Crystal record: Ba2CrTeO6 (R-3m)

The starting structure is that of Ba2NiTeO6 (R-3m), with Ni replaced by Cr.

Method
VASP relaxed the atoms and the lattice in PBE+U, with PBE PAW potentials (O, Cr_pv, Te, Ba_sv_GW), a 520 eV cutoff, Gaussian smearing of 0.05 eV, U = 3.7 eV on Cr d and 4×4×4 k-points along the computed cell's own vectors. r2SCAN was run once at that geometry, with no U, from the same starting spins. Its potential for Cr has the 3p shell in the core. The spins are collinear and spin–orbit coupling is left out, so no moment has an orbital part. An atom's moment is the part within a sphere round it, so the atoms' moments needn't add up to the cell's. In a test, such moments on V to Ni lay typically 0.2 to 0.4 μB from measured ordered moments. In a test, a search of spin orders like the one below ended with antiparallel spins for three in four known antiferromagnets, and with parallel ones for seven in eight ferromagnets.

Computing times, on virtual CPUs of a shared server
Method | k-points | Work | Runs | Total CPU time
PBE+U (VASP) | 4×4×4 | 1 cell of 20 atoms, relaxed | 5 | 98 min
r2SCAN (VASP) | 4×4×4 | 1 cell of 20 atoms, fixed geometry | 1 | 89 min
A total includes any relaxation, mostly from another method's geometry, and further runs for band edges, spin states, other properties or references, whose cells and meshes can differ.

The PBE+U formation energy is against the pure elements, each relaxed by the same method but with no U on Cr. It includes the fitted corrections of Wang et al. (2021) that the Materials Project uses: −0.687 eV for each O and −1.999 eV for each Cr. In a test on known compounds, such values lay typically 0.05 eV per atom from measured enthalpies, and over 0.18 in one case of ten. It doesn't show whether the crystal is stable against other compounds.

Structure
The crystal is trigonal (R-3m). Its 20-atom cell in extended XYZ format, in Å:
20
Lattice="2.9639 5.1336 0 -2.9639 5.1336 0 0 -3.4224 9.935" pbc="T T T"
O 0 1.736 1.255
O -1.46 4.266 1.255
O 1.46 4.266 1.255
O -1.46 2.579 8.68
O 0 5.109 8.68
O 1.46 2.579 8.68
O 0 1.881 6.179
O -1.335 4.193 6.179
O 1.335 2.652 3.756
O 0 4.964 3.756
O -1.335 2.652 3.756
O 1.335 4.193 6.179
Cr 0 3.422 2.247
Cr 0 3.422 7.688
Te 0 3.422 4.967
Te 0 0 0
Ba 0 6.845 1.304
Ba 0 0 8.631
Ba 0 6.845 6.264
Ba 0 0 3.671

Spin moments in μB, in the same order of atoms:
PBE+U: 0.01 0.01 0.01 −0.01 −0.01 −0.01 0.02 0.02 −0.02 −0.02 −0.02 0.02 2.96 −2.96 0.00 0.00 0.00 0.00 0.00 0.00
r2SCAN: 0.02 0.02 0.02 −0.02 −0.02 −0.02 0.01 0.01 −0.01 −0.01 −0.01 0.01 2.87 −2.87 0.00 0.00 0.00 0.00 0.00 0.00

Results
Net spin moment of the 20-atom cell: PBE+U gives 0.00 μB, r2SCAN gives 0.00 μB
Formation energy: PBE+U gives −2.470 eV/atom
Volume: PBE+U gives 15.12 Å³ per atom

In PBE+U the state given has antiparallel spins that cancel, and a gap at the computed k-points. Its spins started with sizes of 4 μB on Cr. The crystal was first relaxed from a start with parallel spins, and one other pattern of signs was then tried at that geometry. That lay 21 meV per atom of Cr below the first state, so it was relaxed in its turn and is the one given. The first had parallel spins, with a net moment of 6.00 μB for this cell. An order that wasn't tried may lie lower. The relaxation kept the symmetry of the atoms and their starting spins. Any distortions of under 0.02 Å were then averaged out.